Relaxed structures: Na3OCl

In Na3OCl, one Cl atom in 8 was replaced by Br or Te. All runs used one cell of 40 atoms, in which the atoms and the lattice relaxed.

Na3OCl (Pm-3m), relaxed in r2SCAN+D4:
{"group": "Pm-3m", "cell": {"a": 4.455}, "sites": [["Cl", "1b", 0.5, 0.5, 0.5], ["Na", "3d", 0, 0, 0.5], ["O", "1a", 0, 0, 0]]}

Br substituting for Cl in Na3OCl (Pm-3m), 1 in 8, relaxed in r2SCAN:
{"group": "Pm-3m", "cell": {"a": 8.95}, "sites": [["Br", "1a", 0, 0, 0], ["Cl", "1b", 0.5, 0.5, 0.5], ["Cl", "3c", 0, 0.5, 0.5], ["Cl", "3d", 0, 0, 0.5], ["Na", "12i", 0, 0.2518, 0.2518], ["Na", "12j", 0.2505, 0.2505, 0.5], ["O", "8g", 0.2505, 0.2505, 0.2505]]}

Br substituting for Cl in Na3OCl (Pm-3m), 1 in 8, relaxed in LDA:
{"group": "Pm-3m", "cell": {"a": 8.776}, "sites": [["Br", "1a", 0, 0, 0], ["Cl", "1b", 0.5, 0.5, 0.5], ["Cl", "3c", 0, 0.5, 0.5], ["Cl", "3d", 0, 0, 0.5], ["Na", "12i", 0, 0.2518, 0.2518], ["Na", "12j", 0.2504, 0.2504, 0.5], ["O", "8g", 0.2504, 0.2504, 0.2504]]}

Br substituting for Cl in Na3OCl (Pm-3m), 1 in 8, relaxed in r2SCAN+D4:
{"group": "Pm-3m", "cell": {"a": 8.928}, "sites": [["Br", "1a", 0, 0, 0], ["Cl", "1b", 0.5, 0.5, 0.5], ["Cl", "3c", 0, 0.5, 0.5], ["Cl", "3d", 0, 0, 0.5], ["Na", "12i", 0, 0.2517, 0.2517], ["Na", "12j", 0.2505, 0.2505, 0.5], ["O", "8g", 0.2505, 0.2505, 0.2505]]}

Te substituting for Cl in Na3OCl (Pm-3m), 1 in 8, spin-polarized, relaxed in r2SCAN:
{"group": "Pm-3m", "cell": {"a": 8.996}, "sites": [["Cl", "1b", 0.5, 0.5, 0.5], ["Cl", "3c", 0, 0.5, 0.5], ["Cl", "3d", 0, 0, 0.5], ["Na", "12i", 0, 0.2501, 0.2501], ["Na", "12j", 0.2498, 0.2498, 0.5], ["O", "8g", 0.2523, 0.2523, 0.2523], ["Te", "1a", 0, 0, 0]]}

Te substituting for Cl in Na3OCl (Pm-3m), 1 in 8, spin-polarized, relaxed in LDA:
{"group": "Pm-3m", "cell": {"a": 8.815}, "sites": [["Cl", "1b", 0.5, 0.5, 0.5], ["Cl", "3c", 0, 0.5, 0.5], ["Cl", "3d", 0, 0, 0.5], ["Na", "12i", 0, 0.251, 0.251], ["Na", "12j", 0.2498, 0.2498, 0.5], ["O", "8g", 0.252, 0.252, 0.252], ["Te", "1a", 0, 0, 0]]}

Te substituting for Cl in Na3OCl (Pm-3m), 1 in 8, spin-polarized, relaxed in r2SCAN+D4:
{"group": "Pm-3m", "cell": {"a": 8.974}, "sites": [["Cl", "1b", 0.5, 0.5, 0.5], ["Cl", "3c", 0, 0.5, 0.5], ["Cl", "3d", 0, 0, 0.5], ["Na", "12i", 0, 0.2503, 0.2503], ["Na", "12j", 0.2498, 0.2498, 0.5], ["O", "8g", 0.2523, 0.2523, 0.2523], ["Te", "1a", 0, 0, 0]]}
